Relaxed structures: Ni4GeSi3

Superlattices of Ni4GeSi3 and Pt4GeSi3 were built with (100) interfaces. Each has n planes of Ni and then n of Pt, and n was varied. Indices refer to the conventional cell of the ordered crystal (Pm). Each stands free: its atoms and lattice relaxed, so the two kinds of layer share one in-plane lattice. The two pure crystals are given unstrained, in the same structure.

Ni2Pt2GeSi3 (Pm), 1 + 1 superlattice, relaxed in PBEsol (Quantum ESPRESSO):
{"group": "Pm", "cell": {"a": 5.315, "b": 3.508, "c": 5.88, "beta": 90.3}, "sites": [["Ge", "1a", 0.2924, 0, 0.9159], ["Ni", "1a", 0.9909, 0, 0.2006], ["Ni", "1b", 0, 0.5, 0.8038], ["Pt", "1a", 0.5009, 0, 0.305], ["Pt", "1b", 0.5103, 0.5, 0.6906], ["Si", "1a", 0.8366, 0, 0.5842], ["Si", "1b", 0.1657, 0.5, 0.417], ["Si", "1b", 0.7033, 0.5, 0.083]]}

Ni2Pt2GeSi3 (Pm), 2 + 2 superlattice, relaxed in PBEsol (Quantum ESPRESSO):
{"group": "Pm", "cell": {"a": 5.865, "b": 3.495, "c": 10.699, "beta": 90.06}, "sites": [["Ge", "1a", 0.082, 0, 0.3388], ["Ge", "1a", 0.0899, 0, 0.8452], ["Ni", "1a", 0.6886, 0, 0.7607], ["Ni", "1a", 0.8017, 0, 0.9965], ["Ni", "1b", 0.2004, 0.5, 0.9916], ["Ni", "1b", 0.3165, 0.5, 0.7537], ["Pt", "1a", 0.6929, 0, 0.2403], ["Pt", "1a", 0.7953, 0, 0.5122], ["Pt", "1b", 0.1933, 0.5, 0.5125], ["Pt", "1b", 0.3134, 0.5, 0.2349], ["Si", "1a", 0.4154, 0, 0.6109], ["Si", "1a", 0.4196, 0, 0.0704], ["Si", "1b", 0.5752, 0.5, 0.4112], ["Si", "1b", 0.5885, 0.5, 0.9054], ["Si", "1b", 0.9102, 0.5, 0.6782], ["Si", "1b", 0.9172, 0.5, 0.1376]]}
